Relaxed structures: Cd2Hg3ZnSe6

One point defect at a time was put into Cd2Hg3ZnSe6: Hg vacancy (site 2 of 3); Se-on-Hg antisite (site 3 of 3); Li interstitial. The perfect cell has 36 atoms. Its lattice was held, and the atoms relaxed.

Cd2Hg3ZnSe6 (P3m1), relaxed in r2SCAN+D3(BJ):
{"group": "P3m1", "cell": {"a": 4.264, "c": 21.1}, "sites": [["Cd", "1a", 0, 0, 0.4973], ["Cd", "1b", "1/3", "2/3", 0.6661], ["Hg", "1a", 0, 0, 0.8373], ["Hg", "1b", "1/3", "2/3", 0.0092], ["Hg", "1b", "1/3", "2/3", 0.3284], ["Se", "1a", 0, 0, 0.2824], ["Se", "1a", 0, 0, 0.6223], ["Se", "1a", 0, 0, 0.9626], ["Se", "1b", "1/3", "2/3", 0.1351], ["Se", "1b", "1/3", "2/3", 0.4538], ["Se", "1b", "1/3", "2/3", 0.7911], ["Zn", "1a", 0, 0, 0.1663]]}

A neutral Hg vacancy (site 2 of 3) in Cd2Hg3ZnSe6 (P3m1), 36-atom cell, spin-polarized, relaxed in r2SCAN:
{"group": "P31m", "cell": {"a": 7.431, "c": 21.202}, "sites": [["Cd", "1a", 0, 0, 0.4995], ["Cd", "2b", "1/3", "2/3", 0.5018], ["Cd", "3c", 0, 0.3309, 0.6735], ["Hg", "2b", "1/3", "2/3", 0.8242], ["Hg", "3c", 0, 0.3209, 0.0037], ["Hg", "3c", 0, 0.3342, 0.3295], ["Se", "1a", 0, 0, 0.2827], ["Se", "1a", 0, 0, 0.624], ["Se", "1a", 0, 0, 0.9524], ["Se", "2b", "1/3", "2/3", 0.2819], ["Se", "2b", "1/3", "2/3", 0.6269], ["Se", "2b", "1/3", "2/3", 0.9601], ["Se", "3c", 0, 0.3048, 0.7977], ["Se", "3c", 0, 0.333, 0.1326], ["Se", "3c", 0, 0.3347, 0.4553], ["Zn", "1a", 0, 0, 0.165], ["Zn", "2b", "1/3", "2/3", 0.164]]}

A neutral Hg vacancy (site 2 of 3) in Cd2Hg3ZnSe6 (P3m1), 36-atom cell, spin-polarized, relaxed in PBEsol:
{"group": "P31m", "cell": {"a": 7.376, "c": 21.026}, "sites": [["Cd", "1a", 0, 0, 0.4997], ["Cd", "2b", "1/3", "2/3", 0.5025], ["Cd", "3c", 0, 0.3305, 0.6744], ["Hg", "2b", "1/3", "2/3", 0.8242], ["Hg", "3c", 0, 0.3206, 0.003], ["Hg", "3c", 0, 0.3344, 0.3295], ["Se", "1a", 0, 0, 0.2828], ["Se", "1a", 0, 0, 0.6244], ["Se", "1a", 0, 0, 0.9505], ["Se", "2b", "1/3", "2/3", 0.2818], ["Se", "2b", "1/3", "2/3", 0.6277], ["Se", "2b", "1/3", "2/3", 0.9593], ["Se", "3c", 0, 0.3017, 0.7986], ["Se", "3c", 0, 0.3327, 0.1318], ["Se", "3c", 0, 0.335, 0.4555], ["Zn", "1a", 0, 0, 0.1646], ["Zn", "2b", "1/3", "2/3", 0.1634]]}

A neutral Hg vacancy (site 2 of 3) in Cd2Hg3ZnSe6 (P3m1), 36-atom cell, spin-polarized, relaxed in r2SCAN+D3(BJ):
{"group": "P31m", "cell": {"a": 7.386, "c": 21.1}, "sites": [["Cd", "1a", 0, 0, 0.5008], ["Cd", "2b", "1/3", "2/3", 0.4973], ["Cd", "3c", 0, 0.6703, 0.3255], ["Hg", "2b", "1/3", "2/3", 0.1757], ["Hg", "3c", 0, 0.6653, 0.6704], ["Hg", "3c", 0, 0.6808, 0.9967], ["Se", "1a", 0, 0, 0.0501], ["Se", "1a", 0, 0, 0.3762], ["Se", "1a", 0, 0, 0.7175], ["Se", "2b", "1/3", "2/3", 0.0402], ["Se", "2b", "1/3", "2/3", 0.3723], ["Se", "2b", "1/3", "2/3", 0.7188], ["Se", "3c", 0, 0.6646, 0.5447], ["Se", "3c", 0, 0.6674, 0.8679], ["Se", "3c", 0, 0.6996, 0.2013], ["Zn", "1a", 0, 0, 0.8353], ["Zn", "2b", "1/3", "2/3", 0.8368]]}

A neutral Se-on-Hg antisite (site 3 of 3) in Cd2Hg3ZnSe6 (P3m1), 36-atom cell, relaxed in r2SCAN:
36
Lattice="-6.4351 3.7153 0 -6.4351 -3.7153 0 0 0 21.202" pbc="T T T"
Hg -4.134 -2.217 0.195
Hg -6.106 1.18 0.249
Se -7.762 -1.984 0.34
Se -10.701 1.25 2.844
Se -6.424 1.268 2.868
Se -8.583 -2.469 2.97
Zn -6.427 -3.675 3.55
Zn -8.568 0.002 3.554
Zn -4.291 0.003 3.554
Se -12.837 0.004 6.008
Se -8.572 0.041 6.011
Se -4.292 0.005 6.013
Hg -8.557 -2.454 6.911
Hg -4.278 -2.456 7.014
Hg -6.418 1.253 7.004
Se -2.196 1.222 9.594
Se -4.338 -2.497 9.659
Se -6.488 1.221 9.652
Cd -4.329 -0.009 10.545
Cd -0.07 -0.009 10.549
Cd -8.63 -0.04 10.557
Se -8.667 -0.04 13.208
Se -4.363 -0.031 13.193
Se -0.087 -0.039 13.198
Cd -4.381 -2.502 14.112
Cd -6.51 1.194 14.112
Cd -2.214 1.206 14.145
Se -2.491 1.048 16.768
Se -10.912 1.104 16.766
Se -6.649 1.188 16.767
Hg -8.749 -0.219 17.627
Hg -0.299 -0.004 17.696
Hg -4.793 -0.27 17.915
Se -8.35 0.117 20.326
Se -4.014 0.155 20.319
Se -6.256 -3.576 20.373

A neutral Se-on-Hg antisite (site 3 of 3) in Cd2Hg3ZnSe6 (P3m1), 36-atom cell, relaxed in r2SCAN+D3(BJ):
36
Lattice="-6.3963 3.6929 0 -6.3963 -3.6929 0 0 0 21.1004" pbc="T T T"
Hg -4.002 -2.188 0.168
Hg -5.982 1.187 0.273
Se -7.694 -1.926 0.351
Se -10.632 1.235 2.806
Se -2.135 1.226 2.942
Se -6.385 1.254 2.856
Zn -6.382 -3.657 3.517
Zn -8.525 -0.009 3.524
Zn -4.264 -0.014 3.528
Se -12.747 0.002 5.965
Se -8.512 0.036 5.968
Se -4.256 -0.003 5.975
Hg -8.493 -2.444 6.875
Hg -10.635 1.245 6.987
Hg -6.367 1.242 6.963
Se -2.194 1.211 9.541
Se -4.318 -2.487 9.614
Se -6.458 1.206 9.597
Cd -8.584 -0.046 10.518
Cd -4.313 -0.012 10.502
Cd -0.081 -0.016 10.493
Se -4.341 -0.025 13.135
Se -0.086 -0.036 13.127
Se -8.616 -0.033 13.154
Cd -4.36 -2.481 14.059
Cd -6.47 1.198 14.063
Cd -2.194 1.2 14.081
Se -2.517 1.025 16.683
Se -10.927 1.073 16.693
Se -6.659 1.178 16.699
Hg -8.775 -0.225 17.535
Hg -0.381 -0.036 17.704
Hg -4.809 -0.28 17.826
Se -8.235 0.165 20.191
Se -3.931 0.182 20.187
Se -6.187 -3.526 20.312

A neutral Li interstitial in Cd2Hg3ZnSe6 (P3m1), 36-atom cell, relaxed in r2SCAN:
{"group": "P31m", "cell": {"a": 7.431, "c": 21.202}, "sites": [["Cd", "3c", 0, 0.3331, 0.4986], ["Cd", "3c", 0, 0.6652, 0.6673], ["Hg", "3c", 0, 0.3312, 0.837], ["Hg", "3c", 0, 0.6051, 0.0059], ["Hg", "3c", 0, 0.6679, 0.3296], ["Li", "1a", 0, 0, 0.0473], ["Se", "3c", 0, 0.2825, 0.9637], ["Se", "3c", 0, 0.3322, 0.6238], ["Se", "3c", 0, 0.3346, 0.2835], ["Se", "3c", 0, 0.6634, 0.7929], ["Se", "3c", 0, 0.6666, 0.4551], ["Se", "3c", 0, 0.6714, 0.1344], ["Zn", "3c", 0, 0.3365, 0.1682]]}

A neutral Li interstitial in Cd2Hg3ZnSe6 (P3m1), 36-atom cell, relaxed in PBEsol:
{"group": "P31m", "cell": {"a": 7.376, "c": 21.026}, "sites": [["Cd", "3c", 0, 0.3331, 0.4986], ["Cd", "3c", 0, 0.6654, 0.6674], ["Hg", "3c", 0, 0.3301, 0.8361], ["Hg", "3c", 0, 0.6094, 0.0067], ["Hg", "3c", 0, 0.6676, 0.3295], ["Li", "1a", 0, 0, 0.0481], ["Se", "3c", 0, 0.2861, 0.9635], ["Se", "3c", 0, 0.3323, 0.6239], ["Se", "3c", 0, 0.3343, 0.2836], ["Se", "3c", 0, 0.663, 0.7931], ["Se", "3c", 0, 0.6665, 0.455], ["Se", "3c", 0, 0.6707, 0.1346], ["Zn", "3c", 0, 0.336, 0.1677]]}

A neutral Li interstitial in Cd2Hg3ZnSe6 (P3m1), 36-atom cell, relaxed in r2SCAN+D3(BJ):
{"group": "P31m", "cell": {"a": 7.386, "c": 21.1}, "sites": [["Cd", "3c", 0, 0.335, 0.3324], ["Cd", "3c", 0, 0.6669, 0.5014], ["Hg", "3c", 0, 0.3319, 0.6705], ["Hg", "3c", 0, 0.3967, 0.9942], ["Hg", "3c", 0, 0.6674, 0.1624], ["Li", "1a", 0, 0, 0.951], ["Se", "3c", 0, 0.3283, 0.8659], ["Se", "3c", 0, 0.3334, 0.5452], ["Se", "3c", 0, 0.3359, 0.207], ["Se", "3c", 0, 0.6653, 0.717], ["Se", "3c", 0, 0.6679, 0.3762], ["Se", "3c", 0, 0.7198, 0.0362], ["Zn", "3c", 0, 0.6629, 0.8323]]}
